Relaxed structures: Sn5S7Se3

Sheets with different numbers of (001) layers were taken from layered Sn5S7Se3, stacked as in the bulk. Indices refer to the conventional cell of the ordered crystal (Cm). On the hexagonal axes of the simpler crystal in which S and Se aren't told apart, (001) is of the type {0001}. Each sheet stands free in vacuum, and its atoms and in-plane lattice relaxed.

A sheet of Sn5S7Se3 (Cm), 1 layer, relaxed in PBE+D3(BJ) (VASP):
15
Lattice="16.1468 -0.006 0 -0.4272 3.6957 0 0 0 16.2188" pbc="T T F"
Se 8.538 0.987 6.41
Se 5.02 2.453 6.482
S 11.55 3.208 6.629
S 2.054 0.237 6.717
S 14.885 1.721 6.702
Sn 9.4 2.959 8.04
Sn 6.395 0.739 8.069
Sn 12.764 1.476 8.128
Sn 2.912 2.209 8.172
Sn 15.688 3.686 8.198
S 10.62 1.228 9.541
S 7.282 2.714 9.511
S 13.563 3.44 9.633
S 0.808 1.966 9.666
Se 4.279 0.495 9.764

A sheet of Sn5S7Se3 (Cm), 2 layers, relaxed in PBE+D3(BJ) (VASP):
30
Lattice="16.1663 -0.0053 0 -0.4276 3.6988 0 0 0 22.1039" pbc="T T F"
Se 8.571 0.991 6.44
Se 5.047 2.458 6.441
S 2.035 0.235 6.656
S 14.885 1.721 6.702
S 11.56 3.21 6.67
Sn 6.399 0.74 8.048
Sn 2.907 2.21 8.094
Sn 9.416 2.963 8.084
Sn 12.786 1.478 8.16
Sn 15.708 3.69 8.181
S 7.268 2.714 9.512
S 10.644 1.23 9.582
S 0.829 1.97 9.626
S 13.604 3.447 9.647
Se 4.255 0.492 9.697
Se 8.56 0.99 12.365
Se 5.103 2.464 12.438
S 14.928 1.726 12.534
S 11.565 3.211 12.505
S 2.108 0.244 12.575
Sn 0 0 14.023
Sn 12.812 1.481 13.975
Sn 2.948 2.215 14.05
Sn 9.445 2.966 13.971
Sn 6.444 0.745 14.052
S 10.698 1.237 15.443
S 0.825 1.969 15.503
S 7.342 2.723 15.482
S 13.623 3.449 15.468
Se 4.278 0.495 15.676
